Computed properties of InAlSn4As2 (P-6m2)

InAlSn4As2 was derived from InAlSn4N2 (P-6m2; itself made from Ti2AlN by substitution) by replacing N by As.

The geometry is from PBEsol (420 eV cutoff) under symmetry constraints. Values from the machine-learned potential SevenNet-0 and r2SCAN follow a separate relaxation.

Computing times, on virtual CPUs of a shared Intel Xeon (Granite Rapids) server
Method | k-points | One run
PBEsol | 13×13×2 | 3 min on 1 CPU
r2SCAN | 13×13×2 | 1.7 min on 1 CPU
SevenNet-0 | n/a | under 1 s on 1 CPU
One run is the wall time to compute the 8-atom cell from scratch, at fixed geometry with those k-points, plus any analysis of its bands, orbitals and charges, which differs between methods.

The cell's proportions changed by 36% as it relaxed. The density of states is a broadened average over interpolated bands, and can be 20% or more from the value at the Fermi level itself.

Property | PBEsol | SevenNet-0 | r2SCAN
Formation energy (eV/atom) | 0.031 | 0.021 | n/a
Volume per atom (Å³) | 24.72 | 26.60 | 25.68
Bulk modulus (GPa) | n/a | 34 | n/a
Density of states at E_F (states/eV per atom) | 0.52 | n/a | 0.40

It has no band gap in PBEsol. With 17×17×3 k-points in place of 13×13×2, PBEsol gives a density of states at E_F of 0.42 states/eV per atom.

At 0 K, SevenNet-0 finds no imaginary vibration in a supercell of 32 atoms. In PBEsol it is unstable against its elements.

data_InAlSn4As2
_symmetry_space_group_name_H-M 'P-6m2'
_symmetry_Int_Tables_number 187
_cell_length_a 3.919
_cell_length_b 3.919
_cell_length_c 14.864
_cell_angle_alpha 90
_cell_angle_beta 90
_cell_angle_gamma 120
loop_
_atom_site_label
_atom_site_fract_x
_atom_site_fract_y
_atom_site_fract_z
As1 0.3333 0.6667 0.2558
Al1 0.6667 0.3333 0.5
In1 0 0 0
Sn1 0.6667 0.3333 0.147
Sn2 0 0 0.3786